Relaxed structures: MgSiO3

Hydrostatic pressure was applied to MgSiO3. The atoms and the lattice relaxed at each pressure.

MgSiO3 (C2/c), relaxed in optPBE-vdW (VASP):
{"group": "C2/c", "cell": {"a": 9.473, "b": 8.902, "c": 5.041, "beta": 102.33}, "sites": [["Mg", "4e", 0, 0.0959, 0.75], ["Mg", "4e", 0, 0.272, 0.25], ["O", "8f", 0.1208, 0.2657, 0.6315], ["O", "8f", 0.1215, 0.0915, 0.1402], ["O", "8f", 0.1465, 0.441, 0.0804], ["Si", "8f", 0.2017, 0.4093, 0.7859]]}

MgSiO3 (C2/c), at 2 GPa, relaxed in HSE06 (our DFT code):
{"group": "C2/c", "cell": {"a": 9.357, "b": 8.787, "c": 4.977, "beta": 102.47}, "sites": [["Mg", "4e", 0, 0.0959, 0.75], ["Mg", "4e", 0, 0.2711, 0.25], ["O", "8f", 0.1211, 0.2654, 0.6317], ["O", "8f", 0.1216, 0.0916, 0.1408], ["O", "8f", 0.1468, 0.4419, 0.0781], ["Si", "8f", 0.2017, 0.4095, 0.785]]}

MgSiO3 (C2/c), at 2 GPa, relaxed in PBEsol (our DFT code):
{"group": "C2/c", "cell": {"a": 9.34, "b": 8.777, "c": 4.977, "beta": 101.96}, "sites": [["Mg", "4e", 0, 0.0949, 0.75], ["Mg", "4e", 0, 0.2736, 0.25], ["O", "8f", 0.1211, 0.0915, 0.1401], ["O", "8f", 0.1214, 0.2642, 0.6314], ["O", "8f", 0.1451, 0.4401, 0.083], ["Si", "8f", 0.2014, 0.4089, 0.7873]]}

MgSiO3 (C2/c), at 2 GPa, relaxed in r2SCAN (our DFT code):
{"group": "C2/c", "cell": {"a": 9.332, "b": 8.76, "c": 4.967, "beta": 102.04}, "sites": [["Mg", "4e", 0, 0.095, 0.75], ["Mg", "4e", 0, 0.2726, 0.25], ["O", "8f", 0.1214, 0.2649, 0.632], ["O", "8f", 0.1219, 0.0914, 0.1401], ["O", "8f", 0.1456, 0.4406, 0.0823], ["Si", "8f", 0.2012, 0.4092, 0.7872]]}

MgSiO3 (C2/c), at 4 GPa, relaxed in HSE06 (our DFT code):
{"group": "C2/c", "cell": {"a": 9.3, "b": 8.732, "c": 4.951, "beta": 102.06}, "sites": [["Mg", "4e", 0, 0.0951, 0.75], ["Mg", "4e", 0, 0.2723, 0.25], ["O", "8f", 0.1214, 0.2647, 0.6316], ["O", "8f", 0.1217, 0.0914, 0.1401], ["O", "8f", 0.1456, 0.4406, 0.0819], ["Si", "8f", 0.2012, 0.4092, 0.7869]]}

MgSiO3 (C2/c), at 4 GPa, relaxed in PBEsol (our DFT code):
{"group": "C2/c", "cell": {"a": 9.29, "b": 8.723, "c": 4.954, "beta": 101.66}, "sites": [["Mg", "4e", 0, 0.0942, 0.75], ["Mg", "4e", 0, 0.2743, 0.25], ["O", "8f", 0.1212, 0.0913, 0.1395], ["O", "8f", 0.1217, 0.2634, 0.6311], ["O", "8f", 0.144, 0.4392, 0.0857], ["Si", "8f", 0.2009, 0.4086, 0.7886]]}

MgSiO3 (C2/c), at 4 GPa, relaxed in r2SCAN (our DFT code):
{"group": "C2/c", "cell": {"a": 9.283, "b": 8.71, "c": 4.945, "beta": 101.76}, "sites": [["Mg", "4e", 0, 0.0944, 0.75], ["Mg", "4e", 0, 0.2732, 0.25], ["O", "8f", 0.1216, 0.2641, 0.6317], ["O", "8f", 0.1219, 0.0912, 0.1395], ["O", "8f", 0.1446, 0.4397, 0.0848], ["Si", "8f", 0.2008, 0.409, 0.7884]]}

MgSiO3 (C2/c), at 8 GPa, relaxed in HSE06 (our DFT code):
{"group": "C2/c", "cell": {"a": 9.21, "b": 8.638, "c": 4.91, "beta": 101.54}, "sites": [["Mg", "4e", 0, 0.0938, 0.75], ["Mg", "4e", 0, 0.2735, 0.25], ["O", "8f", 0.1218, 0.0911, 0.139], ["O", "8f", 0.1219, 0.2633, 0.631], ["O", "8f", 0.1436, 0.4389, 0.0865], ["Si", "8f", 0.2005, 0.4087, 0.789]]}

MgSiO3 (C2/c), at 8 GPa, relaxed in PBEsol (our DFT code):
{"group": "C2/c", "cell": {"a": 9.204, "b": 8.63, "c": 4.915, "beta": 101.26}, "sites": [["Mg", "4e", 0, 0.0931, 0.75], ["Mg", "4e", 0, 0.2748, 0.25], ["O", "8f", 0.1212, 0.0911, 0.1384], ["O", "8f", 0.1224, 0.2618, 0.6302], ["O", "8f", 0.1423, 0.4378, 0.089], ["Si", "8f", 0.2003, 0.4081, 0.79]]}

MgSiO3 (C2/c), at 8 GPa, relaxed in r2SCAN (our DFT code):
{"group": "C2/c", "cell": {"a": 9.199, "b": 8.621, "c": 4.907, "beta": 101.35}, "sites": [["Mg", "4e", 0, 0.0933, 0.75], ["Mg", "4e", 0, 0.2738, 0.25], ["O", "8f", 0.1219, 0.091, 0.1385], ["O", "8f", 0.1222, 0.2627, 0.631], ["O", "8f", 0.1428, 0.4383, 0.0883], ["Si", "8f", 0.2001, 0.4085, 0.79]]}

MgSiO3 (C2/c), at 8 GPa, relaxed in optPBE-vdW (VASP):
{"group": "C2/c", "cell": {"a": 9.273, "b": 8.693, "c": 4.951, "beta": 101.25}, "sites": [["Mg", "4e", 0, 0.0933, 0.75], ["Mg", "4e", 0, 0.2742, 0.25], ["O", "8f", 0.1216, 0.0909, 0.1381], ["O", "8f", 0.1221, 0.2625, 0.6303], ["O", "8f", 0.1424, 0.4376, 0.0895], ["Si", "8f", 0.2001, 0.4082, 0.7903]]}
